Relaxed structures: Al2B2N3P

In Al2B2N3P, every P atom was replaced by As or Sb. Each began in the structure of Al2B2N3P, and the atoms and the lattice relaxed within its symmetry.

Al2B2N3P (P-6m2), unstable to distortion according to a learned potential, relaxed in r2SCAN+rVV10 (VASP):
{"group": "P-6m2", "cell": {"a": 3.196, "c": 13.834}, "sites": [["Al", "1e", "2/3", "1/3", 0], ["Al", "1f", "2/3", "1/3", 0.5], ["B", "2i", "2/3", "1/3", 0.2545], ["N", "1b", 0, 0, 0.5], ["N", "2h", "1/3", "2/3", 0.2546], ["P", "1a", 0, 0, 0]]}

Al2B2N3P (P-6m2), unstable to distortion according to a learned potential, relaxed in rev-vdW-DF2 (Quantum ESPRESSO):
{"group": "P-6m2", "cell": {"a": 3.219, "c": 13.603}, "sites": [["Al", "1e", "2/3", "1/3", 0], ["Al", "1f", "2/3", "1/3", 0.5], ["B", "2i", "2/3", "1/3", 0.2536], ["N", "1b", 0, 0, 0.5], ["N", "2h", "1/3", "2/3", 0.2536], ["P", "1a", 0, 0, 0]]}

Al2B2N3As (P-6m2), unstable to distortion according to a learned potential, relaxed in r2SCAN+rVV10 (VASP):
{"group": "P-6m2", "cell": {"a": 3.268, "c": 13.747}, "sites": [["Al", "1e", "2/3", "1/3", 0], ["Al", "1f", "2/3", "1/3", 0.5], ["As", "1a", 0, 0, 0], ["B", "2i", "2/3", "1/3", 0.2568], ["N", "1b", 0, 0, 0.5], ["N", "2h", "1/3", "2/3", 0.2566]]}

Al2B2N3As (P-6m2), unstable to distortion according to a learned potential, relaxed in rev-vdW-DF2 (Quantum ESPRESSO):
{"group": "P-6m2", "cell": {"a": 3.299, "c": 13.452}, "sites": [["Al", "1e", "2/3", "1/3", 0], ["Al", "1f", "2/3", "1/3", 0.5], ["As", "1a", 0, 0, 0], ["B", "2i", "2/3", "1/3", 0.2571], ["N", "1b", 0, 0, 0.5], ["N", "2h", "1/3", "2/3", 0.2568]]}

Al2B2N3Sb (P-6m2), unstable to distortion according to a learned potential, relaxed in r2SCAN+rVV10 (VASP) (doubtful: two programs disagree under rev-vdW-DF2):
{"group": "P-6m2", "cell": {"a": 3.704, "c": 9.507}, "sites": [["Al", "1e", "2/3", "1/3", 0], ["Al", "1f", "2/3", "1/3", 0.5], ["B", "2i", "2/3", "1/3", 0.2476], ["N", "1b", 0, 0, 0.5], ["N", "2h", "1/3", "2/3", 0.2727], ["Sb", "1a", 0, 0, 0]]}

Al2B2N3Sb (P-6m2), unstable to distortion according to a learned potential, relaxed in rev-vdW-DF2 (Quantum ESPRESSO) (doubtful: two programs disagree under rev-vdW-DF2):
{"group": "P-6m2", "cell": {"a": 3.748, "c": 9.368}, "sites": [["Al", "1e", "2/3", "1/3", 0], ["Al", "1f", "2/3", "1/3", 0.5], ["B", "2i", "2/3", "1/3", 0.2488], ["N", "1b", 0, 0, 0.5], ["N", "2h", "1/3", "2/3", 0.2736], ["Sb", "1a", 0, 0, 0]]}

Al2B2N3As (P-6m2), held on the lattice of Al2B2N3P, relaxed in r2SCAN+rVV10 (VASP):
{"group": "P-6m2", "cell": {"a": 3.196, "c": 13.824}, "sites": [["Al", "1e", "2/3", "1/3", 0], ["Al", "1f", "2/3", "1/3", 0.5], ["As", "1a", 0, 0, 0], ["B", "2i", "2/3", "1/3", 0.2556], ["N", "1b", 0, 0, 0.5], ["N", "2h", "1/3", "2/3", 0.2555]]}

Al2B2N3As (P-6m2), held on the lattice of Al2B2N3P, relaxed in rev-vdW-DF2 (Quantum ESPRESSO):
{"group": "P-6m2", "cell": {"a": 3.22, "c": 13.6}, "sites": [["Al", "1e", "2/3", "1/3", 0], ["Al", "1f", "2/3", "1/3", 0.5], ["As", "1a", 0, 0, 0], ["B", "2i", "2/3", "1/3", 0.2552], ["N", "1b", 0, 0, 0.5], ["N", "2h", "1/3", "2/3", 0.2551]]}
